Relaxed structures: InGaAl4N6

Biaxial strain was applied to InGaAl4N6 in the (11-20) plane. Positive strain is tensile. Indices refer to the conventional cell of the ordered crystal (P3m1). The atoms and the rest of the lattice relaxed, so that the only stress is the imposed one.

InGaAl4N6 (P3m1), +0.8% biaxial strain in the (11-20) plane, relaxed in PBEsol (VASP):
{"group": "Cm", "cell": {"a": 5.562, "b": 3.169, "c": 15.689, "beta": 90.0}, "sites": [["Al", "2a", 0.1662, 0.5, 0.1531], ["Al", "2a", 0.1664, 0.5, 0.8355], ["Al", "2a", 0.1665, 0.5, 0.51], ["Al", "2a", 0.3335, 0, 0.9942], ["Ga", "2a", 0.3337, 0, 0.672], ["In", "2a", 0.3343, 0, 0.3299], ["N", "2a", 0.1651, 0.5, 0.39], ["N", "2a", 0.1654, 0.5, 0.0318], ["N", "2a", 0.1654, 0.5, 0.7141], ["N", "2a", 0.3343, 0, 0.1897], ["N", "2a", 0.3345, 0, 0.873], ["N", "2a", 0.3346, 0, 0.5467]]}

InGaAl4N6 (P3m1), +1.6% biaxial strain in the (11-20) plane, relaxed in PBEsol (VASP):
{"group": "Cm", "cell": {"a": 5.606, "b": 3.154, "c": 15.813, "beta": 90.0}, "sites": [["Al", "2a", 0.1658, 0.5, 0.153], ["Al", "2a", 0.1662, 0.5, 0.8352], ["Al", "2a", 0.1663, 0.5, 0.5097], ["Al", "2a", 0.3337, 0, 0.994], ["Ga", "2a", 0.334, 0, 0.6718], ["In", "2a", 0.3352, 0, 0.3299], ["N", "2a", 0.1638, 0.5, 0.3901], ["N", "2a", 0.1643, 0.5, 0.032], ["N", "2a", 0.1643, 0.5, 0.7143], ["N", "2a", 0.3351, 0, 0.19], ["N", "2a", 0.3355, 0, 0.8732], ["N", "2a", 0.3357, 0, 0.5468]]}

InGaAl4N6 (P3m1), +2.4% biaxial strain in the (11-20) plane, relaxed in PBEsol (VASP):
{"group": "Cm", "cell": {"a": 5.65, "b": 3.14, "c": 15.938, "beta": 90.0}, "sites": [["Al", "2a", 0.1656, 0.5, 0.153], ["Al", "2a", 0.1661, 0.5, 0.835], ["Al", "2a", 0.1661, 0.5, 0.5095], ["Al", "2a", 0.3338, 0, 0.9939], ["Ga", "2a", 0.3343, 0, 0.6716], ["In", "2a", 0.3359, 0, 0.3299], ["N", "2a", 0.1625, 0.5, 0.3901], ["N", "2a", 0.1633, 0.5, 0.7144], ["N", "2a", 0.1634, 0.5, 0.0322], ["N", "2a", 0.336, 0, 0.1901], ["N", "2a", 0.3364, 0, 0.8733], ["N", "2a", 0.3365, 0, 0.5469]]}

InGaAl4N6 (P3m1), +2.4% biaxial strain in the (11-20) plane, other dimensions held, relaxed in PBEsol (VASP):
{"group": "Cm", "cell": {"a": 5.65, "b": 3.186, "c": 15.938, "beta": 90.0}, "sites": [["Al", "2a", 0.1661, 0.5, 0.1531], ["Al", "2a", 0.1664, 0.5, 0.8352], ["Al", "2a", 0.1664, 0.5, 0.5096], ["Al", "2a", 0.3336, 0, 0.994], ["Ga", "2a", 0.3338, 0, 0.6718], ["In", "2a", 0.335, 0, 0.3303], ["N", "2a", 0.1641, 0.5, 0.3899], ["N", "2a", 0.1646, 0.5, 0.7142], ["N", "2a", 0.1646, 0.5, 0.032], ["N", "2a", 0.335, 0, 0.19], ["N", "2a", 0.3352, 0, 0.8732], ["N", "2a", 0.3353, 0, 0.5467]]}
